Relaxed structures: CdZnTe2

In CdZnTe2, one Cd atom in 12 (site 3 of 3) was replaced by Sb or Hg. All runs used one cell of 48 atoms, in which the atoms and the lattice relaxed.

CdZnTe2 (P3m1), relaxed in PBEsol:
{"group": "P3m1", "cell": {"a": 4.42, "c": 21.977}, "sites": [["Cd", "1b", "1/3", "2/3", 0.3317], ["Cd", "1c", "2/3", "1/3", 0.1555], ["Cd", "1c", "2/3", "1/3", 0.5076], ["Te", "1b", "1/3", "2/3", 0.2047], ["Te", "1b", "1/3", "2/3", 0.5566], ["Te", "1b", "1/3", "2/3", 0.8709], ["Te", "1c", "2/3", "1/3", 0.0281], ["Te", "1c", "2/3", "1/3", 0.3807], ["Te", "1c", "2/3", "1/3", 0.7133], ["Zn", "1b", "1/3", "2/3", 0.6763], ["Zn", "1b", "1/3", "2/3", 0.991], ["Zn", "1c", "2/3", "1/3", 0.8335]]}

Sb substituting for Cd (site 3 of 3) in CdZnTe2 (P3m1), 1 in 12, spin-polarized, relaxed in PBEsol:
{"group": "P3m1", "cell": {"a": 8.859, "c": 22.16}, "sites": [["Cd", "1a", 0, 0, 0.4928], ["Cd", "1b", "1/3", "2/3", 0.6694], ["Cd", "3d", 0.0004, 0.5002, 0.4893], ["Cd", "3d", 0.0036, 0.5018, 0.8485], ["Cd", "3d", 0.3393, 0.1697, 0.6626], ["Sb", "1a", 0, 0, 0.8405], ["Te", "1a", 0, 0, 0.286], ["Te", "1a", 0, 0, 0.6196], ["Te", "1a", 0, 0, 0.9822], ["Te", "1b", "1/3", "2/3", 0.131], ["Te", "1b", "1/3", "2/3", 0.4416], ["Te", "1b", "1/3", "2/3", 0.7961], ["Te", "3d", 0.0057, 0.5029, 0.6161], ["Te", "3d", 0.3314, 0.1657, 0.4426], ["Te", "3d", 0.3355, 0.1677, 0.1318], ["Te", "3d", 0.3535, 0.1768, 0.7899], ["Te", "3d", 0.5, 0, 0.2876], ["Te", "3d", 0.5003, 0.0007, 0.9741], ["Zn", "1a", 0, 0, 0.1659], ["Zn", "1b", "1/3", "2/3", 0.0116], ["Zn", "1b", "1/3", "2/3", 0.3226], ["Zn", "3d", 0.0001, 0.5001, 0.1684], ["Zn", "3d", 0.3319, 0.166, 0.3231], ["Zn", "3d", 0.3347, 0.1674, 0.0131]]}

Hg substituting for Cd (site 3 of 3) in CdZnTe2 (P3m1), 1 in 12, relaxed in PBEsol:
{"group": "P3m1", "cell": {"a": 8.842, "c": 21.984}, "sites": [["Cd", "1a", 0, 0, 0.4923], ["Cd", "1b", "1/3", "2/3", 0.6682], ["Cd", "3d", 0, 0.5, 0.4924], ["Cd", "3d", 0.0002, 0.5001, 0.8444], ["Cd", "3d", 0.3332, 0.1666, 0.6682], ["Hg", "1a", 0, 0, 0.8456], ["Te", "1a", 0, 0, 0.2866], ["Te", "1a", 0, 0, 0.6192], ["Te", "1a", 0, 0, 0.9726], ["Te", "1b", "1/3", "2/3", 0.1291], ["Te", "1b", "1/3", "2/3", 0.4433], ["Te", "1b", "1/3", "2/3", 0.7952], ["Te", "3d", 0.0001, 0.5001, 0.9718], ["Te", "3d", 0.3334, 0.1667, 0.4433], ["Te", "3d", 0.3334, 0.1667, 0.1291], ["Te", "3d", 0.334, 0.167, 0.7952], ["Te", "3d", 0.5, 0, 0.2867], ["Te", "3d", 0.5, 0, 0.6193], ["Zn", "1a", 0, 0, 0.1665], ["Zn", "1b", "1/3", "2/3", 0.009], ["Zn", "1b", "1/3", "2/3", 0.3237], ["Zn", "3d", 0, 0.5, 0.1666], ["Zn", "3d", 0.3333, 0.1667, 0.3237], ["Zn", "3d", 0.3341, 0.167, 0.009]]}
